Relaxed structures from a DFT study of H on N's site in BN (P63/mmc)

They can include metastable forms and reference structures, such as a clean host or a free molecule. Learned potentials proposed many of the starting structures, and made any amorphous part.

A periodic cell (B100HN99), relaxed in r2SCAN+rVV10:
200
Lattice="12.5026 0 0 6.2513 10.8276 0 0 0 13.0573" pbc="T T T"
N 11.247 0.719 1.347
N 1.247 0.723 1.527
N 8.751 0.721 1.529
B 10.002 1.441 1.458
B 12.498 1.441 1.455
N 10.002 2.885 1.533
N 12.502 2.884 1.528
N 6.25 9.385 1.531
N 16.252 9.384 1.528
B 15.002 10.105 1.548
B 17.501 10.107 1.457
N 3.749 0.722 1.627
N 6.251 0.722 1.621
B 2.497 1.443 1.592
B 5 1.443 1.632
B 7.502 1.443 1.589
N 2.5 2.887 1.613
N 5.001 2.887 1.635
N 7.502 2.887 1.606
B 3.75 3.609 1.632
B 6.252 3.609 1.628
B 8.753 3.607 1.591
B 11.252 3.607 1.555
B 13.751 3.607 1.593
N 3.751 5.053 1.635
N 6.251 5.053 1.632
N 8.752 5.052 1.624
N 11.252 5.051 1.613
N 13.752 5.051 1.628
B 5.001 5.775 1.628
B 7.502 5.775 1.63
B 10.002 5.774 1.627
B 12.502 5.773 1.627
B 15.002 5.774 1.632
N 5.001 7.219 1.605
N 7.501 7.219 1.623
N 10.001 7.218 1.638
N 12.502 7.217 1.636
N 15.003 7.218 1.621
B 6.25 7.942 1.59
B 8.751 7.941 1.626
B 11.251 7.94 1.637
B 13.752 7.94 1.621
B 16.253 7.941 1.588
N 8.75 9.385 1.612
N 11.251 9.384 1.635
N 13.752 9.383 1.602
B 7.499 10.107 1.553
B 10 10.106 1.626
B 12.502 10.105 1.621
H 11.896 1.101 3.603
B 11.142 0.661 4.401
N 9.978 1.42 4.768
N 17.469 10.099 4.761
B 6.244 0.722 4.919
B 8.732 0.708 4.874
N 7.494 1.441 4.921
N 5.002 1.455 4.924
B 10.036 2.849 4.894
B 5.033 2.9 4.919
B 7.527 2.887 4.911
N 3.792 3.633 4.932
N 6.281 3.62 4.908
N 8.787 3.599 4.92
B 8.774 5.046 4.935
B 3.777 5.074 4.921
B 6.274 5.067 4.912
N 10.032 5.748 4.942
N 5.024 5.796 4.909
N 7.523 5.788 4.927
N 15.014 5.772 4.928
B 5.01 7.242 4.91
B 7.504 7.242 4.933
B 9.997 7.216 4.934
B 12.493 7.201 4.929
B 14.998 7.214 4.922
N 11.244 7.936 4.925
N 13.74 7.928 4.914
N 16.246 7.938 4.922
N 6.257 7.977 4.917
N 8.742 7.979 4.94
B 6.231 9.433 4.889
B 11.231 9.386 4.926
B 13.73 9.373 4.9
B 16.229 9.377 4.872
N 12.482 10.103 4.912
N 14.976 10.093 4.872
B 3.747 0.74 4.955
N 2.508 1.484 5.011
B 2.557 2.92 4.989
N 11.337 3.492 5.009
N 13.792 3.598 5.013
B 11.289 4.982 4.971
B 13.767 5.043 4.96
N 12.511 5.748 4.955
B 8.707 9.452 4.968
N 9.981 10.127 4.951
N 7.439 10.237 5.006
B 1.191 0.909 5.103
B 12.637 2.743 5.103
N 8.753 0.723 8.143
B 10.004 1.444 8.149
N 16.254 9.385 8.142
B 15.004 10.107 8.145
B 17.505 10.108 8.148
N 1.252 0.723 8.19
N 3.752 0.723 8.184
N 6.252 0.723 8.162
N 11.254 0.723 8.151
B 2.502 1.444 8.193
B 5.002 1.444 8.174
B 7.503 1.444 8.154
B 12.503 1.444 8.174
N 2.502 2.889 8.193
N 5.002 2.888 8.173
N 7.503 2.888 8.159
N 10.003 2.888 8.162
N 12.504 2.889 8.191
B 3.752 3.61 8.182
B 6.252 3.61 8.166
B 8.753 3.61 8.162
B 11.253 3.61 8.177
B 13.754 3.611 8.194
N 3.752 5.054 8.173
N 6.252 5.054 8.165
N 8.753 5.054 8.167
N 11.253 5.054 8.178
N 13.754 5.054 8.186
B 5.002 5.776 8.166
B 7.502 5.776 8.165
B 10.003 5.775 8.172
B 12.503 5.776 8.18
B 15.004 5.776 8.175
N 5.002 7.22 8.158
N 7.502 7.219 8.166
N 10.003 7.219 8.171
N 12.503 7.22 8.17
N 15.004 7.22 8.162
B 6.252 7.942 8.161
B 8.752 7.941 8.171
B 11.253 7.941 8.171
B 13.754 7.941 8.162
B 16.254 7.942 8.153
N 6.252 9.385 8.16
N 8.752 9.385 8.176
N 11.253 9.385 8.169
N 13.754 9.385 8.153
B 7.502 10.106 8.175
B 10.003 10.106 8.178
B 12.503 10.107 8.162
B 1.25 0.722 11.394
B 3.751 0.722 11.419
B 6.251 0.722 11.413
B 8.752 0.722 11.386
B 11.252 0.722 11.375
N 2.501 1.444 11.411
N 5.001 1.444 11.422
N 7.501 1.444 11.401
N 10.002 1.444 11.373
N 12.503 1.444 11.379
B 2.501 2.888 11.416
B 5.001 2.888 11.422
B 7.501 2.888 11.408
B 10.002 2.888 11.39
B 12.503 2.887 11.395
N 3.751 3.609 11.424
N 6.251 3.609 11.419
N 8.752 3.61 11.404
N 11.252 3.609 11.398
N 13.753 3.609 11.412
B 3.751 5.053 11.422
B 6.251 5.053 11.42
B 8.752 5.053 11.415
B 11.252 5.053 11.414
B 13.753 5.053 11.419
N 5.001 5.775 11.419
N 7.501 5.775 11.419
N 10.002 5.775 11.42
N 12.502 5.775 11.421
N 15.003 5.775 11.422
B 5.001 7.218 11.407
B 7.501 7.218 11.415
B 10.002 7.218 11.423
B 12.503 7.219 11.422
B 15.003 7.219 11.413
N 6.251 7.94 11.403
N 8.752 7.94 11.419
N 11.252 7.94 11.424
N 13.753 7.94 11.415
N 16.253 7.94 11.401
B 6.251 9.384 11.389
B 8.752 9.384 11.414
B 11.252 9.384 11.422
B 13.753 9.384 11.407
B 16.254 9.384 11.386
N 7.502 10.106 11.398
N 10.002 10.106 11.421
N 12.502 10.106 11.416
N 15.003 10.106 11.389
N 17.504 10.105 11.372

A periodic cell (B100HN99, charge -1, atomic moments summing to 0.4 μB), relaxed in r2SCAN+rVV10:
200
Lattice="12.5026 0 0 6.2513 10.8276 0 0 0 13.0573" pbc="T T T"
N 11.247 0.719 1.322
B 10.003 1.441 1.447
B 17.502 10.108 1.448
N 1.247 0.722 1.516
N 8.751 0.721 1.524
B 12.498 1.442 1.452
N 10.002 2.885 1.521
N 12.501 2.885 1.516
N 6.248 9.385 1.522
N 16.252 9.384 1.524
N 3.748 0.722 1.633
N 6.251 0.722 1.626
B 2.494 1.443 1.605
B 4.998 1.443 1.643
B 7.502 1.443 1.591
N 2.498 2.886 1.621
N 5 2.887 1.642
N 7.501 2.887 1.604
B 3.747 3.608 1.646
B 6.25 3.608 1.633
B 8.753 3.607 1.588
B 11.253 3.606 1.553
B 13.749 3.605 1.605
N 3.75 5.053 1.643
N 6.251 5.053 1.631
N 8.752 5.052 1.616
N 11.252 5.051 1.607
N 13.751 5.051 1.635
B 5 5.775 1.634
B 7.502 5.775 1.628
B 10.003 5.774 1.623
B 12.502 5.773 1.632
B 15.001 5.773 1.645
N 5 7.219 1.605
N 7.5 7.219 1.617
N 10.001 7.218 1.631
N 12.502 7.218 1.636
N 15.003 7.218 1.628
B 6.25 7.943 1.589
B 8.751 7.942 1.623
B 11.252 7.94 1.638
B 13.752 7.94 1.628
B 16.252 7.941 1.593
N 8.75 9.385 1.607
N 11.251 9.384 1.635
N 13.752 9.384 1.606
B 7.499 10.108 1.553
B 9.999 10.106 1.631
B 12.501 10.106 1.627
B 15.002 10.105 1.55
H 11.804 1.044 3.565
B 11.108 0.64 4.414
N 9.962 1.409 4.809
N 17.452 10.088 4.804
B 6.236 0.724 4.934
B 8.723 0.704 4.916
N 7.489 1.441 4.941
N 5.004 1.462 4.936
B 10.05 2.845 4.866
B 5.045 2.907 4.934
B 7.535 2.887 4.912
N 11.349 3.467 4.929
N 6.295 3.626 4.91
N 8.793 3.598 4.9
B 11.302 4.947 4.929
B 8.782 5.045 4.906
B 3.789 5.079 4.943
B 6.285 5.072 4.909
N 10.039 5.74 4.908
N 12.515 5.738 4.947
N 5.037 5.803 4.918
N 7.532 5.792 4.907
B 5.016 7.246 4.919
B 7.508 7.247 4.906
B 9.995 7.213 4.909
B 12.489 7.186 4.93
B 14.997 7.205 4.947
N 11.241 7.933 4.914
N 13.736 7.921 4.935
N 6.26 7.98 4.9
N 8.74 7.986 4.906
B 6.236 9.444 4.863
B 11.216 9.387 4.922
B 13.72 9.367 4.927
B 16.222 9.37 4.918
B 8.684 9.476 4.923
N 9.975 10.133 4.936
N 12.475 10.102 4.926
N 14.965 10.085 4.919
N 7.425 10.258 4.926
B 3.732 0.756 4.967
B 1.128 1.008 5.013
N 2.521 1.506 5.032
B 12.693 2.636 5.017
B 2.578 2.931 5.018
N 3.819 3.647 4.96
N 13.818 3.596 5.041
B 13.775 5.02 4.981
N 15.023 5.769 4.954
N 16.244 7.932 4.952
N 8.754 0.723 8.148
N 11.255 0.724 8.146
B 10.007 1.445 8.141
B 12.507 1.447 8.143
N 16.255 9.386 8.148
B 15.005 10.108 8.148
B 17.506 10.111 8.14
N 1.254 0.721 8.201
N 3.753 0.722 8.184
N 6.253 0.723 8.166
B 2.5 1.444 8.185
B 5.001 1.444 8.172
B 7.504 1.444 8.153
N 2.501 2.888 8.198
N 5.002 2.888 8.177
N 7.503 2.889 8.159
N 10.004 2.889 8.156
N 12.504 2.892 8.204
B 3.749 3.609 8.18
B 6.252 3.61 8.163
B 8.755 3.609 8.153
B 11.257 3.609 8.169
B 13.752 3.61 8.188
N 3.752 5.054 8.179
N 6.252 5.054 8.164
N 8.753 5.054 8.159
N 11.254 5.056 8.174
N 13.754 5.056 8.19
B 5.001 5.776 8.164
B 7.503 5.776 8.156
B 10.004 5.776 8.159
B 12.504 5.776 8.174
B 15.003 5.776 8.176
N 5.002 7.22 8.159
N 7.503 7.22 8.158
N 10.004 7.22 8.161
N 12.504 7.221 8.172
N 15.004 7.221 8.171
B 6.252 7.944 8.151
B 8.753 7.943 8.156
B 11.254 7.942 8.163
B 13.754 7.942 8.165
B 16.255 7.943 8.155
N 6.253 9.385 8.153
N 8.754 9.385 8.168
N 11.255 9.385 8.168
N 13.755 9.386 8.162
B 7.503 10.11 8.164
B 10.003 10.107 8.169
B 12.504 10.107 8.162
B 1.25 0.723 11.389
B 3.75 0.723 11.417
B 6.251 0.723 11.412
B 8.752 0.723 11.381
B 11.253 0.723 11.368
N 2.501 1.444 11.409
N 5.001 1.444 11.422
N 7.501 1.444 11.399
N 10.002 1.444 11.366
N 12.503 1.444 11.374
B 2.5 2.888 11.415
B 5.001 2.888 11.422
B 7.502 2.888 11.405
B 10.002 2.888 11.383
B 12.503 2.887 11.389
N 3.751 3.61 11.426
N 6.251 3.61 11.418
N 8.751 3.61 11.399
N 11.252 3.61 11.393
N 13.753 3.61 11.41
B 3.751 5.053 11.423
B 6.251 5.053 11.418
B 8.752 5.053 11.41
B 11.252 5.053 11.41
B 13.753 5.053 11.419
N 5.001 5.775 11.419
N 7.501 5.775 11.415
N 10.002 5.775 11.415
N 12.503 5.775 11.42
N 15.003 5.775 11.424
B 5.001 7.219 11.405
B 7.502 7.219 11.41
B 10.002 7.218 11.419
B 12.503 7.218 11.421
B 15.003 7.218 11.414
N 6.251 7.94 11.399
N 8.752 7.94 11.414
N 11.252 7.941 11.422
N 13.753 7.941 11.416
N 16.253 7.94 11.4
B 6.252 9.384 11.384
B 8.751 9.385 11.409
B 11.252 9.384 11.42
B 13.753 9.384 11.406
B 16.254 9.384 11.382
N 7.502 10.106 11.392
N 10.002 10.106 11.419
N 12.503 10.106 11.415
N 15.003 10.106 11.387
N 17.504 10.105 11.366

A periodic cell (B100HN99, charge +1, atomic moments summing to 0.6 μB), relaxed in r2SCAN+rVV10:
200
Lattice="12.5026 0 0 6.2513 10.8276 0 0 0 13.0573" pbc="T T T"
N 1.249 0.722 1.616
N 3.75 0.722 1.645
N 6.251 0.722 1.632
N 8.751 0.722 1.595
N 11.25 0.72 1.552
B 2.501 1.444 1.629
B 5.002 1.444 1.636
B 7.501 1.444 1.614
B 9.999 1.444 1.571
B 12.502 1.443 1.577
N 2.501 2.887 1.645
N 5.001 2.887 1.642
N 7.502 2.887 1.626
N 10.002 2.887 1.605
N 12.503 2.886 1.616
B 3.752 3.61 1.639
B 6.252 3.61 1.632
B 8.751 3.61 1.618
B 11.252 3.609 1.611
B 13.753 3.609 1.629
N 3.751 5.053 1.642
N 6.252 5.053 1.638
N 8.752 5.053 1.635
N 11.252 5.052 1.638
N 13.753 5.052 1.645
B 5.002 5.774 1.632
B 7.502 5.774 1.633
B 10.002 5.775 1.633
B 12.503 5.775 1.636
B 15.004 5.775 1.636
N 5.001 7.218 1.627
N 7.502 7.218 1.636
N 10.002 7.218 1.642
N 12.503 7.218 1.641
N 15.003 7.218 1.632
B 6.251 7.939 1.618
B 8.752 7.939 1.634
B 11.252 7.94 1.637
B 13.753 7.94 1.628
B 16.253 7.939 1.614
N 6.251 9.384 1.606
N 8.751 9.384 1.638
N 11.252 9.384 1.64
N 13.753 9.384 1.623
N 16.253 9.383 1.596
B 7.502 10.104 1.611
B 10.002 10.105 1.636
B 12.502 10.106 1.627
B 15.002 10.105 1.597
B 17.502 10.103 1.571
H 12.127 1.235 4.038
B 11.156 0.67 4.535
N 9.985 1.434 4.777
N 17.485 10.101 4.773
B 3.776 0.723 4.933
B 6.252 0.719 4.909
B 8.73 0.711 4.864
N 7.497 1.444 4.905
N 5.008 1.451 4.914
B 5.021 2.895 4.912
B 7.508 2.887 4.899
B 9.997 2.869 4.879
N 3.772 3.622 4.922
N 6.265 3.615 4.904
N 8.765 3.605 4.903
B 11.26 5.048 4.942
B 3.766 5.068 4.912
B 6.261 5.06 4.907
B 8.758 5.053 4.918
B 13.765 5.076 4.934
N 5.011 5.786 4.903
N 7.511 5.782 4.916
N 10.012 5.767 4.921
N 12.505 5.766 4.931
N 15.011 5.779 4.915
B 5.002 7.227 4.899
B 7.502 7.226 4.916
B 10.002 7.22 4.916
B 12.499 7.219 4.915
B 15 7.223 4.91
N 11.248 7.939 4.912
N 13.747 7.936 4.907
N 16.25 7.94 4.905
N 6.252 7.957 4.901
N 8.748 7.955 4.919
B 6.231 9.392 4.876
B 8.75 9.395 4.941
B 11.249 9.382 4.914
B 13.74 9.378 4.897
B 16.231 9.375 4.863
N 9.995 10.114 4.93
N 12.494 10.105 4.906
N 14.989 10.1 4.872
N 2.516 1.47 4.975
B 2.543 2.913 4.963
N 11.275 3.563 4.974
N 13.783 3.611 4.974
N 7.472 10.15 4.973
B 1.349 0.72 5.065
B 12.549 2.975 5.062
N 1.251 0.722 8.146
N 8.753 0.723 8.145
N 11.253 0.723 8.137
B 10.002 1.444 8.148
N 10.003 2.888 8.149
N 12.503 2.889 8.147
N 6.252 9.384 8.148
N 16.254 9.385 8.145
B 17.503 10.106 8.148
N 3.751 0.723 8.166
N 6.252 0.723 8.161
B 2.503 1.445 8.171
B 5.003 1.444 8.171
B 7.502 1.444 8.159
B 12.501 1.443 8.15
N 2.501 2.888 8.165
N 5.002 2.888 8.166
N 7.502 2.888 8.158
B 3.753 3.611 8.173
B 6.252 3.61 8.168
B 8.751 3.61 8.162
B 11.25 3.611 8.163
B 13.755 3.611 8.171
N 3.752 5.053 8.165
N 6.252 5.053 8.163
N 8.752 5.053 8.161
N 11.253 5.053 8.163
N 13.754 5.053 8.167
B 5.002 5.775 8.167
B 7.502 5.775 8.167
B 10.001 5.776 8.169
B 12.503 5.776 8.172
B 15.005 5.776 8.171
N 5.002 7.219 8.158
N 7.502 7.219 8.161
N 10.002 7.219 8.165
N 12.503 7.219 8.165
N 15.004 7.219 8.16
B 6.252 7.94 8.161
B 8.752 7.939 8.169
B 11.253 7.941 8.17
B 13.754 7.941 8.165
B 16.254 7.941 8.159
N 8.752 9.384 8.162
N 11.253 9.384 8.165
N 13.754 9.385 8.156
B 7.502 10.104 8.161
B 10.003 10.105 8.171
B 12.503 10.106 8.165
B 15.003 10.106 8.152
B 1.251 0.722 11.421
B 3.751 0.722 11.428
B 6.252 0.722 11.426
B 8.752 0.722 11.416
B 11.252 0.722 11.413
N 2.501 1.444 11.426
N 5.001 1.444 11.429
N 7.502 1.444 11.422
N 10.002 1.444 11.413
N 12.503 1.444 11.416
B 2.501 2.888 11.428
B 5.001 2.888 11.43
B 7.502 2.887 11.424
B 10.002 2.888 11.418
B 12.503 2.888 11.421
N 3.751 3.609 11.431
N 6.251 3.609 11.428
N 8.752 3.609 11.423
N 11.252 3.609 11.421
N 13.753 3.609 11.426
B 3.751 5.053 11.43
B 6.251 5.053 11.428
B 8.752 5.053 11.427
B 11.252 5.053 11.426
B 13.753 5.053 11.428
N 5.001 5.775 11.428
N 7.502 5.775 11.428
N 10.002 5.775 11.428
N 12.503 5.775 11.428
N 15.003 5.775 11.429
B 5.001 7.218 11.424
B 7.502 7.218 11.426
B 10.002 7.218 11.429
B 12.503 7.219 11.428
B 15.003 7.219 11.425
N 6.251 7.94 11.423
N 8.752 7.94 11.428
N 11.252 7.94 11.43
N 13.753 7.94 11.426
N 16.253 7.94 11.421
B 6.251 9.384 11.418
B 8.752 9.384 11.426
B 11.253 9.384 11.428
B 13.753 9.384 11.423
B 16.253 9.384 11.416
N 7.502 10.106 11.421
N 10.002 10.106 11.428
N 12.503 10.106 11.426
N 15.003 10.106 11.417
N 17.504 10.106 11.413

A periodic cell (B48HN47, charge +1, atomic moments summing to 0.6 μB), relaxed in r2SCAN+rVV10:
96
Lattice="3.7508 -6.4965 6.5286 -7.5016 0 6.5286 -5.001 -8.662 0" pbc="T T T"
B -3.751 -9.388 1.642
N -6.251 -7.944 1.629
N -3.752 -7.943 1.628
B -5.001 -7.222 1.594
B -2.501 -7.222 1.628
N -5.001 -5.776 1.563
N -2.501 -5.779 1.619
B -3.749 -5.055 1.59
B -1.25 -5.057 1.632
N -3.751 -3.612 1.612
N -1.25 -3.614 1.642
B -2.499 -2.891 1.636
B 0.001 -2.893 1.643
B -1.249 -0.726 1.644
N -2.499 -1.447 1.651
N 0.001 -1.448 1.653
H -5.018 -6.793 4.051
B -5.009 -5.668 4.548
N -6.25 -5.028 4.788
N -3.759 -5.041 4.785
B -3.751 -12.295 4.903
N -5.01 -11.577 4.917
N -2.498 -11.57 4.899
B -7.516 -10.121 4.945
B -2.489 -10.14 4.927
N -8.742 -9.376 4.939
N -1.261 -9.394 4.925
B -1.269 -7.956 4.94
B -8.735 -7.938 4.95
N -0.026 -7.231 4.914
B -7.487 -5.756 4.891
B -2.523 -5.771 4.884
B -0.011 -5.791 4.91
N -1.266 -5.073 4.903
N 1.241 -5.071 4.9
B -6.255 -3.58 4.872
B -3.756 -3.594 4.874
B -1.263 -3.631 4.908
N -4.998 -2.874 4.88
N -2.502 -2.89 4.919
B -5.003 -1.433 4.908
B -5.004 -10.158 4.966
N -6.237 -9.408 4.986
N -3.765 -9.42 4.979
N -7.442 -7.21 4.988
N -2.561 -7.223 4.979
B -6.296 -8.021 5.071
B -3.705 -8.035 5.073
N -3.75 -12.276 8.148
B -2.501 -11.552 8.121
N -2.5 -10.109 8.14
B -1.248 -9.387 8.147
B -3.751 -13.719 8.155
N -6.251 -12.275 8.171
B -7.503 -11.555 8.174
B -5.001 -11.555 8.167
N -10.003 -10.11 8.178
N -7.501 -10.11 8.18
N -5.002 -10.11 8.169
B -8.752 -9.389 8.183
B -6.252 -9.389 8.179
B -3.75 -9.39 8.159
N -8.753 -7.945 8.178
N -6.252 -7.944 8.165
N -3.751 -7.945 8.156
N -1.25 -7.944 8.165
B -7.503 -7.221 8.174
B -5 -7.22 8.161
B -2.499 -7.221 8.165
B 0.002 -7.222 8.172
N -7.502 -5.779 8.167
N -5.001 -5.779 8.154
N -2.499 -5.779 8.164
N 0.001 -5.779 8.175
B -6.25 -5.057 8.162
B -3.749 -5.058 8.162
B -1.249 -5.056 8.173
N -6.251 -3.615 8.166
N -3.751 -3.615 8.165
B -5.001 -2.893 8.172
B -7.491 -14.433 11.432
N -8.746 -13.724 11.424
N -6.228 -13.715 11.447
B -8.741 -12.285 11.425
B -6.243 -12.272 11.439
N -7.496 -11.553 11.43
N -4.989 -11.552 11.437
B -7.499 -10.113 11.432
B -5.001 -10.103 11.428
N -6.255 -9.388 11.43
N -3.754 -9.375 11.435
B -6.262 -7.946 11.438
B -3.751 -7.932 11.438
N -5.009 -7.223 11.429
N -2.496 -7.208 11.436
B -5.001 -5.784 11.423

A periodic cell (B48HN47, charge +2), relaxed in HSE06:
96
Lattice="3.7508 -6.4965 6.5286 -7.5016 0 6.5286 -5.001 -8.662 0" pbc="T T T"
B -1.226 -5.059 1.63
N -1.233 -3.62 1.628
B -2.474 -2.895 1.645
B 0.021 -2.9 1.626
B -3.735 -9.402 1.704
B -2.478 -7.23 1.742
N -2.489 -5.783 1.735
N -3.734 -3.623 1.708
N -2.481 -1.453 1.654
N 0.016 -1.453 1.686
B -1.23 -0.739 1.706
N -6.229 -7.946 1.831
N -3.741 -7.945 1.827
B -3.688 -5.035 1.883
B -4.984 -7.268 1.966
N -4.989 -5.763 2.323
B -5.008 -5.381 3.896
N -6.258 -5.006 4.487
N -3.764 -5.019 4.505
B -2.536 -5.76 4.708
B -7.486 -5.744 4.698
N -7.448 -7.204 4.816
N -2.569 -7.218 4.81
B -6.266 -3.572 4.793
B -3.764 -3.587 4.805
N -5.008 -2.869 4.845
B -3.756 -12.299 4.943
N -5.014 -11.58 4.941
N -2.505 -11.573 4.949
B -5.012 -10.163 4.943
B -7.528 -10.128 4.945
B -2.49 -10.146 4.93
N -8.747 -9.374 4.931
N -6.251 -9.416 4.938
N -3.768 -9.426 4.927
N -1.269 -9.393 4.919
B -6.327 -8.037 4.873
B -3.692 -8.048 4.866
B -1.271 -7.954 4.883
B -8.747 -7.936 4.895
H -5.006 -7.473 4.861
N -0.032 -7.23 4.902
B -0.023 -5.789 4.909
N -1.285 -5.071 4.862
N 1.232 -5.071 4.943
B -1.27 -3.631 4.909
N -2.514 -2.897 4.93
B -5.011 -1.427 4.922
N -6.235 -12.28 8.143
B -7.49 -11.56 8.133
N -7.487 -10.115 8.137
N -4.987 -10.116 8.132
B -6.241 -9.392 8.124
B -3.743 -9.39 8.138
N -3.735 -7.952 8.086
N -6.238 -7.948 8.089
B -7.487 -7.225 8.126
B -4.986 -7.225 8.092
B -2.484 -7.227 8.121
N -7.487 -5.784 8.11
N -4.984 -5.785 8.083
N -2.482 -5.787 8.115
B -6.232 -5.063 8.102
B -3.734 -5.063 8.108
N -6.236 -3.62 8.122
N -3.737 -3.62 8.119
B -4.986 -2.899 8.134
B -4.994 -11.556 8.168
N -9.989 -10.113 8.173
N -2.484 -10.12 8.218
B -8.737 -9.395 8.164
B -1.233 -9.387 8.205
N -1.231 -7.953 8.15
N -8.742 -7.948 8.179
B 0.02 -7.229 8.175
N 0.02 -5.784 8.195
B -1.236 -5.061 8.15
B -3.742 -13.728 8.276
N -3.731 -12.281 8.262
B -2.533 -11.531 8.403
N -6.237 -13.713 11.442
B -6.242 -12.27 11.434
N -4.985 -11.548 11.379
B -7.506 -10.114 11.45
B -5.007 -10.1 11.418
N -6.262 -9.389 11.444
N -3.759 -9.375 11.444
B -7.501 -14.436 11.469
N -8.754 -13.723 11.488
B -8.748 -12.286 11.468
N -7.499 -11.557 11.465
B -6.267 -7.946 11.452
B -3.762 -7.931 11.475
N -5.017 -7.222 11.476
N -2.505 -7.213 11.476
B -5.01 -5.783 11.477

A periodic cell (B48HN47, charge +1, net moment 1 μB), relaxed in HSE06:
96
Lattice="3.7508 -6.4965 6.5286 -7.5016 0 6.5286 -5.001 -8.662 0" pbc="T T T"
B -3.746 -9.382 1.631
N -6.249 -7.94 1.584
N -3.747 -7.938 1.635
B -4.997 -7.217 1.609
B -2.496 -7.216 1.641
N -4.997 -5.774 1.637
B -3.746 -5.051 1.645
B -1.246 -5.05 1.646
N -1.246 -3.607 1.643
B -2.496 -2.886 1.637
B 0.004 -2.885 1.638
N -2.497 -1.443 1.619
N 0.004 -1.441 1.626
B -1.247 -0.722 1.602
N -2.496 -5.773 1.651
N -3.747 -3.608 1.65
H -5.392 -7.426 4.082
B -6.362 -7.994 4.57
N -6.271 -9.388 4.798
N -7.531 -7.233 4.801
B -3.743 -12.255 4.909
N -4.993 -11.524 4.902
N -2.5 -11.524 4.914
B -7.521 -10.112 4.879
B -5.015 -10.088 4.885
B -2.493 -10.087 4.937
N -8.765 -9.392 4.886
N -1.245 -9.37 4.927
B -8.785 -7.952 4.878
B -1.208 -7.935 4.929
N 0.022 -7.208 4.903
B -7.511 -5.797 4.891
B 0.023 -5.764 4.904
N -1.227 -5.034 4.916
N 1.261 -5.038 4.899
B -6.245 -3.621 4.944
B -3.743 -3.589 4.94
B -1.238 -3.59 4.907
N -5 -2.899 4.934
N -2.498 -2.885 4.917
B -5.012 -1.448 4.911
N -3.771 -9.332 4.971
N -2.467 -7.189 4.974
B -2.455 -5.747 4.963
N -6.229 -5.103 4.977
N -3.72 -5.049 4.977
B -3.631 -7.939 5.058
B -4.953 -5.683 5.055
B -3.748 -13.713 8.129
N -3.747 -12.269 8.149
N 0.004 -5.773 8.144
N -6.247 -12.269 8.165
B -7.496 -11.546 8.172
B -4.997 -11.547 8.159
B -2.497 -11.548 8.158
N -9.998 -10.103 8.175
N -7.497 -10.103 8.166
N -4.997 -10.104 8.159
N -2.497 -10.105 8.171
B -8.747 -9.381 8.171
B -6.247 -9.381 8.16
B -3.747 -9.384 8.163
B -1.245 -9.383 8.173
N -8.748 -7.938 8.17
N -6.247 -7.937 8.152
N -3.746 -7.939 8.151
N -1.246 -7.939 8.166
B -7.497 -7.216 8.164
B -4.998 -7.217 8.153
B -2.494 -7.216 8.166
B 0.005 -7.217 8.151
N -7.497 -5.772 8.168
N -4.996 -5.773 8.156
N -2.496 -5.773 8.167
B -6.248 -5.05 8.17
B -3.745 -5.049 8.173
B -1.245 -5.05 8.162
N -6.247 -3.607 8.174
N -3.746 -3.607 8.176
B -4.996 -2.885 8.177
B -7.512 -14.438 11.436
N -8.753 -13.705 11.431
N -6.265 -13.717 11.439
B -8.749 -12.26 11.434
B -6.252 -12.274 11.433
N -4.992 -11.558 11.438
N -7.497 -11.544 11.435
B -7.492 -10.104 11.44
B -4.994 -10.113 11.442
N -6.242 -9.385 11.435
N -3.738 -9.401 11.445
B -6.233 -7.941 11.429
B -3.747 -7.948 11.435
N -4.99 -7.218 11.424
N -2.503 -7.223 11.437
B -4.994 -5.77 11.427

A periodic cell (B48HN47), relaxed in HSE06:
96
Lattice="3.7508 -6.4965 6.5286 -7.5016 0 6.5286 -5.001 -8.662 0" pbc="T T T"
B -4.998 -7.217 1.514
B -1.244 -0.719 1.514
B -3.745 -9.379 1.594
N -3.746 -7.936 1.572
B -2.495 -7.214 1.622
N -4.995 -5.774 1.575
N -2.494 -5.771 1.64
B -3.745 -5.051 1.623
N -3.744 -3.607 1.645
N -1.243 -3.605 1.64
B -2.494 -2.884 1.624
B 0.007 -2.882 1.629
N -2.495 -1.441 1.576
N 0.006 -1.439 1.577
B -1.243 -5.049 1.652
H -5.625 -7.559 3.667
B -6.381 -8.008 4.45
N -6.286 -9.391 4.801
N -7.544 -7.253 4.803
B -3.738 -12.227 4.916
N -4.983 -11.493 4.919
N -2.505 -11.479 4.924
B -7.52 -10.118 4.906
B -5.009 -10.038 4.9
N -8.776 -9.408 4.903
N -1.251 -9.347 4.948
B -8.786 -7.963 4.9
N 0.025 -7.197 4.911
B -7.475 -5.825 4.911
B 0.037 -5.75 4.909
N -1.202 -5.014 4.931
N 1.276 -5.021 4.895
B -1.223 -3.571 4.929
B -5.016 -1.472 4.929
B -2.534 -10.013 4.96
N -3.799 -9.229 4.999
B -1.23 -7.909 4.952
N -2.468 -7.166 5.01
B -2.435 -5.731 4.993
N -6.165 -5.185 5.013
N -3.706 -5.062 5.022
B -6.212 -3.7 4.973
B -3.737 -3.622 4.977
N -4.995 -2.925 4.963
N -2.496 -2.891 4.951
B -3.784 -7.733 5.095
B -4.853 -5.92 5.101
N -2.499 -14.436 7.949
B -3.744 -13.713 8.044
N -3.744 -12.269 8.106
B -2.494 -11.548 8.124
B 0.007 -7.216 8.126
N 0.006 -5.772 8.108
N -6.244 -12.267 8.174
B -7.494 -11.544 8.192
B -4.993 -11.546 8.156
N -9.996 -10.101 8.173
N -7.494 -10.101 8.188
N -4.994 -10.103 8.183
N -2.494 -10.104 8.175
B -8.745 -9.379 8.18
B -6.243 -9.379 8.188
B -3.744 -9.382 8.188
B -1.243 -9.382 8.177
N -8.746 -7.936 8.177
N -6.244 -7.936 8.192
N -3.743 -7.938 8.206
N -1.243 -7.938 8.177
B -7.494 -7.214 8.189
B -4.994 -7.215 8.201
B -2.493 -7.215 8.197
N -7.495 -5.771 8.194
N -4.994 -5.77 8.213
N -2.492 -5.771 8.2
B -6.244 -5.048 8.201
B -3.743 -5.049 8.211
B -1.242 -5.049 8.165
N -6.244 -3.604 8.191
N -3.743 -3.605 8.206
B -4.994 -2.882 8.192
B -7.514 -14.438 11.444
N -8.753 -13.693 11.428
B -8.758 -12.235 11.44
N -7.496 -11.532 11.446
N -6.236 -9.385 11.448
B -3.737 -7.976 11.442
B -6.233 -7.937 11.434
N -4.98 -7.226 11.423
N -2.505 -7.232 11.446
B -4.988 -5.768 11.426
N -6.268 -13.719 11.46
B -6.246 -12.274 11.45
N -4.976 -11.573 11.461
B -7.499 -10.088 11.455
B -4.985 -10.129 11.461
N -3.718 -9.439 11.463
